Crystal record: RhTi7 (Fm-3m)

This crystal was derived from AgAl7 (Fm-3m) by replacing Al by Ti, then replacing Ag by Rh.

Structure relaxed by r2SCAN in the program VASP. Also run on that structure: the hybrid HSE06 (VASP). Relaxed separately: PBEsol (GPAW) and the machine-learned potential PET-OMAD-S.

Computing times, on virtual CPUs of a shared Intel Xeon server
Method | k-points | One run
r2SCAN (VASP) | 8×8×8 | not given
r2SCAN (GPAW) | 8×8×8 | 3.4 min on 6 CPUs
PBEsol (GPAW) | 8×8×8 | 2.9 min on 2 CPUs
rMS-RPBEl (VASP) | 8×8×8 | not given
LAK (VASP) | 8×8×8 | not given
HSE06 (VASP) | 6×6×6 | not given
PET-OMAD-S | n/a | under 1 s on 1 CPU
One run is the wall time to compute the 8-atom cell from scratch, at fixed geometry with those k-points, plus any analysis of its bands, orbitals and charges, which differs between methods. HSE06 (VASP) takes its exact exchange from every second k-point along each axis.

A machine-learned potential finds that this structure, once disturbed, distorts and gains at least 81 meV per atom. HSE06 tends to make a metal's bands too wide and its moments too large, so a GGA is often nearer to measurement. The density of states is a broadened average over interpolated bands, and can be 20% or more from the value at the Fermi level itself. A review of the runs doubts the density of states, as the average over energy may be far from the value at the Fermi level itself, and can even change the other way.

Property | Method and value
Formation energy (eV/atom) | r2SCAN gives −0.058, PBEsol gives −0.071, PET-OMAD-S gives −0.086
Volume per atom (Å³) | r2SCAN gives 16.60, PBEsol gives 16.04, PET-OMAD-S gives 15.92
Density of states at E_F (states/eV per atom) | r2SCAN gives 1.69, HSE06 gives 1.15, PBEsol gives 1.73

It has no band gap in r2SCAN, and the states at the Fermi level are mainly Ti d. It has none in HSE06 either. The tight-binding model GFN1-xTB has no result, as it failed a test of convergence.

At 0 K, PET-OMAD-S finds it unstable against strain.

The crystal is cubic (Fm-3m). Its primitive cell in extended XYZ format, in Å:
8
Lattice="0 4.0492 4.0492 4.0492 0 4.0492 4.0492 4.0492 0" pbc="T T T"
Ti 4.049 4.049 4.049
Ti 0 2.025 2.025
Ti 2.025 4.049 2.025
Ti 4.049 2.025 2.025
Ti 2.025 0 2.025
Ti 2.025 2.025 4.049
Ti 2.025 2.025 0
Rh 0 0 0